Computed properties of Sc5GaN6 (Pmmm)

This crystal was built from Sc5InN6 (Pmmm; itself made from ScN by substitution) by replacing In by Ga.

We optimised the atoms and lattice with plane-wave HSE06 in our DFT code, keeping the symmetry. We then ran revTPSS (VASP) on the result. For comparison we relaxed it with r2SCAN (our DFT code) and the machine-learned potential SevenNet-0.

Computing times, on virtual CPUs of a shared AMD EPYC server
Method | k-points | One run
HSE06 (our DFT code) | 7×5×3 | 50 s on 2 CPUs
HSE06 (VASP) | 5×4×2 | not given
r2SCAN (our DFT code) | 7×5×3 | 35 s on 1 CPU
revTPSS (VASP) | 7×5×3 | not given
DD-RSH-CAM (our DFT code) | 4×3×2 | 54 s on 1 CPU
SevenNet-0 | n/a | under 1 s on 1 CPU
One run is the wall time to compute the 12-atom cell from scratch, at fixed geometry with those k-points, plus any analysis of its bands, orbitals and charges, which differs between methods. One run of DD-RSH-CAM (our DFT code) leaves out the run for its permittivity. Semilocal runs correct the energies, forces and stresses of HSE06 (VASP) for a coarse k-mesh, and a single run's time leaves them out.

The crystal is orthorhombic (Pmmm). Its primitive cell in extended XYZ format, in Å:
12
Lattice="3.1448 0 0 0 4.4742 0 0 0 9.3885" pbc="T T T"
N 0 2.237 7.887
N 1.572 0 0
N 0 2.237 1.501
N 1.572 0 3.112
N 0 2.237 4.694
N 1.572 0 6.276
Sc 0 0 7.867
Sc 0 0 1.522
Sc 1.572 2.237 3.097
Sc 0 0 4.694
Sc 1.572 2.237 6.292
Ga 1.572 2.237 0

Sc has 6 N at 2.19 to 2.24 Å; Ga has 6 N at 2.17 to 2.24 Å.

Band gap (eV): HSE06 gives 1.34, r2SCAN gives 0.70, revTPSS gives 0.27
Formation energy (eV/atom): HSE06 gives −1.733, r2SCAN gives −1.830, SevenNet-0 gives −1.652
Volume per atom (Å³): HSE06 gives 11.01, r2SCAN gives 11.08, SevenNet-0 gives 11.17
Bulk modulus (GPa): SevenNet-0 gives 200
Harmonic-mean hole mass (m_e): r2SCAN gives 0.39
Shear modulus (GPa): SevenNet-0 gives 111
Debye temperature from elasticity (K): SevenNet-0 gives 721

In HSE06 the gap is direct; the valence edge is mainly N p; the conduction edge is mainly Sc d. PBEsol in our DFT code disagrees on the shear modulus, giving 148 GPa.

At 0 K, PBEsol in our DFT code finds no imaginary vibration at the zone centre.